Computed properties of Ge3S5Se (Cm)

Ge3S5Se was modelled from Hf3S5Se (Cm; itself made from HfS2 by substitution) by replacing Hf by Ge.

Method
Our DFT code relaxed the cell in r2SCAN+D3(BJ), with our DFT code's soft PAW datasets, plane waves to 500 eV, Gaussian smearing of 0.1 eV. A copy was also relaxed with the hybrid HSE06+D3(BJ) (our DFT code) and rVV10 (our DFT code).

Computing times, on virtual CPUs of a shared Intel Xeon server
Method | k-points | One run
r2SCAN+D3(BJ) (our DFT code) | 9×9×4 | 5.3 min on 1 CPU
rVV10 (our DFT code) | 9×9×4 | 2.5 min on 1 CPU
r2SCAN (our DFT code) | 9×9×4 | 2.5 min on 1 CPU
TASK (VASP) | 9×9×4 | not given
B1WC (VASP) | 5×5×2 | not given
HSE06+D3(BJ) (our DFT code) | 9×9×4 | 1.9 min on 8 CPUs
One run is the wall time to compute the 9-atom cell from scratch, at fixed geometry with those k-points, plus any analysis of its bands, orbitals and charges, which differs between methods.

The formation energy's elemental references include the S8 molecule. HSE06+D3(BJ) (our DFT code): In tests on layered crystals, this functional made a layer's own lattice about 1% too small, and put the layers about 3% too close.

Structure
{"space_group": "Cm (No. 8)", "abc_angstrom": [13.296, 3.441, 8.41], "angles": [90, 108.38, 90], "sites": [["S", "2a", 0.2999, 0, 0.3725], ["S", "2a", 0.3671, 0, 0.9673], ["S", "2a", 0.963, 0, 0.6994], ["S", "2a", 0.0337, 0, 0.2992], ["S", "2a", 0.6987, 0, 0.6335], ["Se", "2a", 0.6402, 0, 0.0258], ["Ge", "2a", 0.9987, 0, 0.9983], ["Ge", "2a", 0.6669, 0, 0.3368], ["Ge", "2a", 0.3318, 0, 0.6671]]}

Properties
Band gap (eV): r2SCAN+D3(BJ) gives 0.51, HSE06+D3(BJ) gives 0.94, rVV10 gives 0.09
Formation energy (eV/atom): r2SCAN+D3(BJ) gives −0.323, HSE06+D3(BJ) gives −0.371, rVV10 gives −0.252
Volume per atom (Å³): r2SCAN+D3(BJ) gives 20.29, HSE06+D3(BJ) gives 19.23, rVV10 gives 21.00
Bulk modulus (GPa): rVV10 gives 40

In r2SCAN+D3(BJ) the gap is indirect; the valence edge is mainly Se p and S p; the conduction edge is mainly S p and Ge s.

Stability
At 0 K, r2SCAN+D3(BJ) finds no imaginary vibration at the zone centre.